Relaxed structures: CaTe3O8

In CaTe3O8, one O atom in 16 (site 2 of 4) was replaced by P or Se. All runs used one cell of 24 atoms, in which the atoms and the lattice relaxed.

CaTe3O8 (C2/c), relaxed in HSE06:
{"group": "C2/c", "cell": {"a": 12.67, "b": 5.746, "c": 9.981, "beta": 115.78}, "sites": [["Ca", "4e", 0, 0.4358, 0.25], ["O", "8f", 0.079, 0.2172, 0.6615], ["O", "8f", 0.0974, 0.2348, 0.1197], ["O", "8f", 0.1053, 0.086, 0.4087], ["O", "8f", 0.1837, 0.3938, 0.9115], ["Te", "4a", 0, 0, 0], ["Te", "8f", 0.2119, 0.0921, 0.8558]]}

CaTe3O8 (C2/c), relaxed in PBEsol:
{"group": "C2/c", "cell": {"a": 12.396, "b": 5.682, "c": 10.103, "beta": 116.21}, "sites": [["Ca", "4e", 0, 0.4354, 0.25], ["O", "8f", 0.0824, 0.2253, 0.6589], ["O", "8f", 0.1034, 0.0952, 0.4065], ["O", "8f", 0.1057, 0.2402, 0.1236], ["O", "8f", 0.1815, 0.395, 0.9099], ["Te", "4a", 0, 0, 0], ["Te", "8f", 0.2204, 0.0885, 0.8591]]}

CaTe3O8 (C2/c), relaxed in r2SCAN:
{"group": "C2/c", "cell": {"a": 12.579, "b": 5.693, "c": 10.029, "beta": 115.73}, "sites": [["Ca", "4e", 0, 0.4382, 0.25], ["O", "8f", 0.0804, 0.2181, 0.6618], ["O", "8f", 0.099, 0.2414, 0.1181], ["O", "8f", 0.1048, 0.0918, 0.4078], ["O", "8f", 0.1842, 0.3954, 0.9104], ["Te", "4a", 0, 0, 0], ["Te", "8f", 0.2161, 0.0881, 0.8579]]}

CaTe3O8 (C2/c), relaxed in r2SCAN+D3(BJ)-ATM:
{"group": "C2/c", "cell": {"a": 12.487, "b": 5.649, "c": 10.014, "beta": 115.68}, "sites": [["Ca", "4e", 0, 0.4396, 0.25], ["O", "8f", 0.0814, 0.2182, 0.6619], ["O", "8f", 0.1, 0.2446, 0.1174], ["O", "8f", 0.1045, 0.0938, 0.4075], ["O", "8f", 0.1847, 0.3961, 0.91], ["Te", "4a", 0, 0, 0], ["Te", "8f", 0.2185, 0.0862, 0.859]]}

P substituting for O (site 2 of 4) in CaTe3O8 (C2/c), 1 in 16, spin-polarized, relaxed in HSE06:
24
Lattice="-0.3235 -5.8121 0.2681 -6.3355 2.5373 0.4256 -1.4125 -2.5827 -9.3926" pbc="T T T"
O -2.829 -2.126 -8.557
O -4.199 -5.094 -8.191
Te -4.827 -3.366 -7.749
P -7.325 -3.116 -7.572
O -7.062 -1.56 -7.306
Ca -3.476 -6.356 -6.4
O -4.524 -4.252 -5.728
O -1.519 -5.006 -5.393
O -5.086 -1.599 -5.268
O -2.601 -2.391 -5.241
Te -6.994 -0.806 -5.239
Te -4.156 -3.034 -4.285
O -5.777 -3.628 -3.39
Te -1.262 -5.256 -3.269
O -3.192 -4.365 -3.268
O -6.826 -0.977 -3.273
O -3.829 -1.798 -2.82
Ca -5.008 0.279 -2.047
O -0.767 -4.541 -1.492
O -0.377 -1.378 -1.133
Te -3.034 -2.567 -1.034
O -4.444 -3.692 -0.736
O -3.791 -0.898 -0.414
Te -6.574 -3.108 0.461

P substituting for O (site 2 of 4) in CaTe3O8 (C2/c), 1 in 16, spin-polarized, relaxed in PBEsol:
24
Lattice="-0.2086 -5.7176 0.2238 -6.3078 2.6213 0.3772 -1.4432 -2.5826 -9.382" pbc="T T T"
O -2.856 -2.151 -8.465
O -4.144 -4.998 -8.237
Te -4.785 -3.228 -7.802
P -7.332 -2.969 -7.727
O -6.961 -1.408 -7.472
Ca -3.356 -6.181 -6.421
O -4.45 -4.18 -5.767
O -1.473 -4.97 -5.449
O -2.489 -2.306 -5.273
O -4.987 -1.502 -5.348
Te -6.928 -0.646 -5.324
Te -4.096 -2.945 -4.317
O -5.744 -3.557 -3.429
Te -1.226 -5.22 -3.275
O -3.175 -4.311 -3.261
O -6.75 -0.832 -3.347
O -3.759 -1.69 -2.86
Ca -5.013 0.301 -2.074
O -0.667 -4.424 -1.518
O -0.458 -1.378 -1.134
Te -2.92 -2.499 -1.042
O -4.409 -3.59 -0.734
O -3.679 -0.777 -0.492
Te -6.397 -2.942 0.386

P substituting for O (site 2 of 4) in CaTe3O8 (C2/c), 1 in 16, spin-polarized, relaxed in r2SCAN:
24
Lattice="-0.2663 -5.7539 0.242 -6.3343 2.5755 0.4143 -1.4171 -2.5864 -9.426" pbc="T T T"
O -2.842 -2.13 -8.593
O -4.171 -5.037 -8.243
Te -4.797 -3.283 -7.825
P -7.321 -3.044 -7.647
O -7.041 -1.481 -7.371
Ca -3.42 -6.249 -6.428
O -4.499 -4.204 -5.767
O -1.496 -4.976 -5.431
O -2.554 -2.345 -5.274
O -5.045 -1.535 -5.303
Te -6.971 -0.714 -5.285
Te -4.133 -2.989 -4.317
O -5.772 -3.586 -3.419
Te -1.239 -5.241 -3.297
O -3.199 -4.346 -3.292
O -6.807 -0.9 -3.314
O -3.8 -1.754 -2.845
Ca -5.017 0.275 -2.078
O -0.678 -4.491 -1.531
O -0.384 -1.396 -1.12
Te -2.977 -2.536 -1.043
O -4.409 -3.65 -0.744
O -3.739 -0.84 -0.456
Te -6.492 -3.021 0.427

P substituting for O (site 2 of 4) in CaTe3O8 (C2/c), 1 in 16, spin-polarized, relaxed in r2SCAN+D3(BJ)-ATM:
24
Lattice="-0.2375 -5.7045 0.2271 -6.3149 2.585 0.4067 -1.4156 -2.58 -9.394" pbc="T T T"
O -2.83 -2.132 -8.557
O -4.14 -4.986 -8.23
Te -4.77 -3.229 -7.819
P -7.291 -3.005 -7.648
O -7.005 -1.44 -7.372
Ca -3.383 -6.183 -6.415
O -4.482 -4.161 -5.764
O -1.481 -4.943 -5.424
O -2.533 -2.319 -5.264
O -5.017 -1.497 -5.288
Te -6.939 -0.668 -5.284
Te -4.114 -2.956 -4.311
O -5.752 -3.551 -3.421
Te -1.231 -5.213 -3.291
O -3.192 -4.323 -3.29
O -6.788 -0.859 -3.316
O -3.774 -1.729 -2.843
Ca -5.007 0.272 -2.081
O -0.636 -4.454 -1.54
O -0.386 -1.397 -1.108
Te -2.935 -2.507 -1.041
O -4.378 -3.613 -0.738
O -3.694 -0.804 -0.475
Te -6.425 -2.966 0.411

Se substituting for O (site 2 of 4) in CaTe3O8 (C2/c), 1 in 16, relaxed in HSE06 (doubtful: two programs disagree under PBEsol):
24
Lattice="-0.0912 -5.9267 -0.0774 -6.7772 2.8695 0.0362 -2.1775 -3.1143 -9.1427" pbc="T T T"
O -3.896 -2.721 -8.629
O -5.04 -5.381 -8.386
Se -8.257 -4.288 -7.974
Te -5.517 -3.573 -8.016
O -1.952 -4.312 -7.598
Ca -3.708 -6.214 -6.447
O -4.879 -4.237 -6.167
Te -7.984 -0.699 -5.824
O -5.24 -1.666 -5.524
O -1.734 -5.328 -5.336
O -2.804 -2.63 -5.323
Te -4.61 -3.129 -4.583
O -6.424 -3.606 -3.883
O -4.026 -4.62 -3.666
O -7.494 -0.803 -3.728
Te -1.145 -5.458 -3.29
O -4.29 -1.985 -3.043
Ca -5.644 0.135 -2.361
O -6.933 -1.953 -1.64
Te -3.385 -2.548 -1.311
O -0.449 -1.5 -1.145
O -3.833 -0.746 -0.95
O -4.87 -3.594 -0.719
Te -6.689 2.755 -0.035

Se substituting for O (site 2 of 4) in CaTe3O8 (C2/c), 1 in 16, relaxed in PBEsol (doubtful: two programs disagree under PBEsol):
24
Lattice="-0.1488 -5.8166 -0.066 -6.498 2.7433 0.1864 -1.9206 -3.0631 -9.1983" pbc="T T T"
O -3.566 -2.643 -8.547
O -4.685 -5.351 -8.322
Se -7.84 -4.185 -7.934
Te -5.234 -3.517 -7.95
O -8.036 -1.568 -7.515
Ca -3.53 -6.238 -6.454
O -4.677 -4.296 -6.035
Te -7.45 -0.737 -5.688
O -5.131 -1.677 -5.495
O -1.614 -5.241 -5.413
O -2.652 -2.528 -5.406
Te -4.365 -3.113 -4.503
O -6.111 -3.68 -3.698
O -7.153 -0.841 -3.597
O -3.637 -4.542 -3.502
Te -1.21 -5.384 -3.327
O -4.027 -1.888 -3.008
Ca -5.372 0.122 -2.262
O -6.771 -1.936 -1.489
Te -3.143 -2.55 -1.218
O -0.548 -1.501 -1.183
O -3.696 -0.749 -0.849
O -4.677 -3.658 -0.719
Te -6.395 2.618 0.089

Se substituting for O (site 2 of 4) in CaTe3O8 (C2/c), 1 in 16, relaxed in r2SCAN (doubtful: two programs disagree under PBEsol):
24
Lattice="-0.1052 -5.8438 -0.0792 -6.6997 2.8117 0.0693 -2.1199 -3.0791 -9.1797" pbc="T T T"
O -3.818 -2.651 -8.64
O -4.957 -5.333 -8.389
Se -8.145 -4.202 -8.021
Te -5.464 -3.504 -8.032
O -1.878 -4.274 -7.624
Ca -3.654 -6.158 -6.465
O -4.848 -4.204 -6.163
Te -7.836 -0.681 -5.804
O -5.228 -1.623 -5.495
O -1.68 -5.27 -5.373
O -2.772 -2.554 -5.379
Te -4.553 -3.099 -4.577
O -6.346 -3.623 -3.835
O -3.92 -4.597 -3.679
O -7.435 -0.786 -3.7
Te -1.179 -5.405 -3.312
O -4.212 -1.956 -3.033
Ca -5.563 0.119 -2.355
O -6.873 -1.938 -1.628
Te -3.296 -2.547 -1.283
O -0.488 -1.52 -1.141
O -3.771 -0.732 -0.943
O -4.81 -3.615 -0.731
Te -6.61 2.685 -0.012

Se substituting for O (site 2 of 4) in CaTe3O8 (C2/c), 1 in 16, relaxed in r2SCAN+D3(BJ)-ATM:
24
Lattice="-0.1117 -5.7889 -0.0782 -6.6338 2.7766 0.0797 -2.0891 -3.0518 -9.1628" pbc="T T T"
O -3.769 -2.612 -8.608
O -4.906 -5.291 -8.36
Se -8.067 -4.148 -8.02
Te -5.423 -3.456 -8.012
O -1.828 -4.238 -7.609
Ca -3.619 -6.109 -6.449
O -4.822 -4.171 -6.141
Te -7.727 -0.671 -5.774
O -5.204 -1.596 -5.463
O -1.643 -5.23 -5.371
O -2.749 -2.52 -5.384
Te -4.509 -3.075 -4.558
O -6.284 -3.615 -3.803
O -3.856 -4.577 -3.675
O -7.385 -0.777 -3.678
Te -1.2 -5.367 -3.31
O -4.153 -1.941 -3.019
Ca -5.505 0.104 -2.345
O -6.823 -1.928 -1.621
Te -3.232 -2.537 -1.262
O -0.509 -1.522 -1.137
O -3.719 -0.721 -0.936
O -4.76 -3.607 -0.735
Te -6.541 2.647 -0.005
